Relaxed structures: MgSiN2

The amount of Al in MgSiN2 was varied, by putting it in place of one Si atom in cells of 32 and 16 atoms. In each cell the atoms and the lattice relaxed.

Al substituting for Si in MgSiN2 (Pna21), 12.5% Al, spin-polarized, relaxed in PBEsol (VASP):
32
Lattice="-5.3379 0.0008 -5.0056 5.3374 -0.002 -5.0051 0.002 -6.4749 5.0047" pbc="T T T"
Si -0.367 -0.797 -7.472
N -0.262 -0.636 -5.732
N -0.651 -4.162 -5.482
Mg 0.461 -2.457 -5.089
Mg -2.215 -0.804 -5.086
Mg 3.13 -0.801 -5.059
Al 0.381 -5.658 -5.022
N -2.417 -3.846 -3.275
N 2.939 -3.849 -3.277
N 0.265 -5.846 -3.175
N 0.599 -2.236 -2.986
N -2.085 -1.018 -2.973
N -4.745 -2.217 -2.926
N 3.27 -1.02 -2.929
Mg -3.112 -5.684 -2.564
Mg 2.218 -5.682 -2.57
Mg -0.456 -4.027 -2.565
Si -3.042 -2.421 -2.501
Si 2.287 -2.428 -2.51
Si -0.381 -0.835 -2.515
N -2.921 -2.625 -0.77
N 2.346 -2.615 -0.774
N -0.314 -0.698 -0.806
N -3.147 -5.474 -0.469
N 2.081 -5.473 -0.428
N -0.554 -4.227 -0.421
Si 0.377 -5.668 0.006
Si -2.266 -4.058 -0.012
Si 3.023 -4.03 -0.014
Mg 0.435 -2.429 -0.038
N 0.267 -5.864 1.745
Mg -0.456 -4.031 2.44

Al substituting for Si in MgSiN2 (Pna21), 25% Al, spin-polarized, relaxed in PBEsol (VASP):
16
Lattice="0.002 0.0018 5.0095 5.3878 -0.0055 0.0022 -0.0066 6.5015 0.0023" pbc="T T T"
N 2.951 2.648 1.723
N 0.269 0.623 1.851
N 0.603 4.27 2.048
N 3.291 5.464 2.056
Mg 2.247 0.792 2.436
Mg 4.917 2.457 2.442
Si 2.3 4.068 2.498
Si 5.002 5.667 2.532
N 2.379 3.865 4.23
N 5.067 5.781 4.248
N 2.209 1.005 4.564
N 4.761 2.338 4.564
Mg 3.155 5.687 4.938
Al 0.386 0.822 4.993
Si 3.082 2.449 4.987
Mg 0.453 4.052 4.95
